Relaxed structures: TaSnPt2Se8

Sheets with different numbers of (100) layers were taken from layered TaSnPt2Se8, stacked as in the bulk. Indices refer to the conventional cell of the ordered crystal (Pm). Each sheet stands free in vacuum, and its atoms and in-plane lattice relaxed.

TaSnPt2Se8 (Pm), relaxed in optPBE-vdW (VASP):
{"group": "Pm", "cell": {"a": 6.0, "b": 3.751, "c": 13.257, "beta": 90.87}, "sites": [["Pt", "1a", 0.0056, 0, 0.0004], ["Pt", "1b", 0.9835, 0.5, 0.7569], ["Se", "1a", 0.2231, 0, 0.6867], ["Se", "1a", 0.2743, 0, 0.1567], ["Se", "1a", 0.7614, 0, 0.3122], ["Se", "1a", 0.765, 0, 0.8412], ["Se", "1b", 0.2213, 0.5, 0.9167], ["Se", "1b", 0.261, 0.5, 0.4039], ["Se", "1b", 0.7244, 0.5, 0.6011], ["Se", "1b", 0.7708, 0.5, 0.0777], ["Sn", "1a", 0.9781, 0, 0.5035], ["Ta", "1b", 0.0315, 0.5, 0.243]]}

A sheet of TaSnPt2Se8 (Pm), 1 layer, relaxed in r2SCAN+D3(BJ) (our DFT code):
12
Lattice="12.9329 0 0 0 3.678 0 0 0 16.2793" pbc="T T F"
Se 2.008 0 6.492
Se 5.241 1.839 6.576
Se 8.833 0 6.759
Se 11.854 1.839 6.796
Ta 3.131 1.839 7.962
Pt 0.011 0 8.095
Sn 6.502 0 8.207
Pt 9.779 1.839 8.174
Se 10.874 0 9.483
Se 1.016 1.839 9.515
Se 4.105 0 9.562
Se 7.776 1.839 9.702

A sheet of TaSnPt2Se8 (Pm), 1 layer, relaxed in rVV10 (our DFT code):
12
Lattice="13.2224 0 0 0 3.7518 0 0 0 16.2793" pbc="T T F"
Se 2.039 0 6.447
Se 5.333 1.876 6.536
Se 9.041 0 6.76
Se 12.107 1.876 6.767
Ta 3.221 1.876 7.903
Pt 0.009 0 8.083
Pt 10.005 1.876 8.198
Sn 6.656 0 8.264
Se 11.138 0 9.524
Se 1.06 1.876 9.505
Se 4.133 0 9.56
Se 7.982 1.876 9.778

A sheet of TaSnPt2Se8 (Pm), 1 layer, relaxed in optPBE-vdW (VASP):
12
Lattice="13.1538 0 0 0 3.7345 0 0 0 16.2793" pbc="T T F"
Se 2.035 0 6.457
Se 5.3 1.867 6.541
Se 8.996 0 6.755
Se 12.053 1.867 6.776
Ta 3.192 1.867 7.927
Pt 0.014 0 8.089
Sn 6.616 0 8.241
Pt 9.953 1.867 8.189
Se 11.076 0 9.512
Se 1.048 1.867 9.516
Se 4.128 0 9.566
Se 7.935 1.867 9.755

A sheet of TaSnPt2Se8 (Pm), 2 layers, relaxed in r2SCAN+D3(BJ) (our DFT code):
24
Lattice="12.9411 0 0 0 3.6812 0 0 0 21.9895" pbc="T T F"
Se 2.009 0 6.352
Se 5.271 1.841 6.478
Se 8.863 0 6.709
Se 11.863 1.841 6.72
Ta 3.129 1.841 7.82
Pt 0.032 0 8
Sn 6.514 0 8.122
Pt 9.803 1.841 8.127
Se 4.1 0 9.418
Se 10.921 0 9.42
Se 1.045 1.841 9.404
Se 7.778 1.841 9.633
Se 2.114 0 12.321
Se 5.315 1.841 12.388
Se 8.925 0 12.545
Se 11.949 1.841 12.593
Ta 3.212 1.841 13.804
Pt 0.094 0 13.891
Sn 6.589 0 13.998
Pt 9.868 1.841 13.959
Se 10.96 0 15.273
Se 1.092 1.841 15.323
Se 4.21 0 15.388
Se 7.866 1.841 15.487

A sheet of TaSnPt2Se8 (Pm), 2 layers, relaxed in rVV10 (our DFT code):
24
Lattice="13.3162 0 0 0 3.7632 0 0 0 21.9895" pbc="T T F"
Se 2.015 0 6.365
Se 5.372 1.882 6.464
Se 9.148 0 6.803
Se 12.181 1.882 6.801
Ta 3.237 1.882 7.774
Pt 0.018 0 8.085
Sn 6.704 0 8.224
Pt 10.087 1.882 8.257
Se 4.151 0 9.425
Se 1.111 1.882 9.46
Se 11.251 0 9.563
Se 8.004 1.882 9.774
Se 2.191 0 12.297
Se 5.411 1.882 12.276
Se 9.205 0 12.432
Se 12.299 1.882 12.482
Pt 0.087 0 13.81
Ta 3.368 1.882 13.755
Pt 10.169 1.882 13.872
Sn 6.805 0 13.962
Se 11.283 0 15.217
Se 1.128 1.882 15.245
Se 4.312 0 15.375
Se 8.147 1.882 15.453

A sheet of TaSnPt2Se8 (Pm), 2 layers, relaxed in optPBE-vdW (VASP):
24
Lattice="13.2111 0 0 0 3.742 0 0 0 21.9895" pbc="T T F"
Se 2.03 0 6.271
Se 5.333 1.871 6.378
Se 9.055 0 6.642
Se 12.097 1.871 6.642
Ta 3.205 1.871 7.725
Pt 0.02 0 7.935
Sn 6.65 0 8.092
Pt 10.006 1.871 8.079
Se 1.071 1.871 9.338
Se 4.134 0 9.362
Se 11.151 0 9.385
Se 7.96 1.871 9.623
Se 2.158 0 12.38
Se 5.39 1.871 12.403
Se 9.138 0 12.588
Se 12.202 1.871 12.634
Ta 3.317 1.871 13.848
Pt 0.097 0 13.95
Pt 10.089 1.871 14.027
Sn 6.746 0 14.078
Se 11.203 0 15.359
Se 1.132 1.871 15.379
Se 4.269 0 15.468
Se 8.065 1.871 15.587
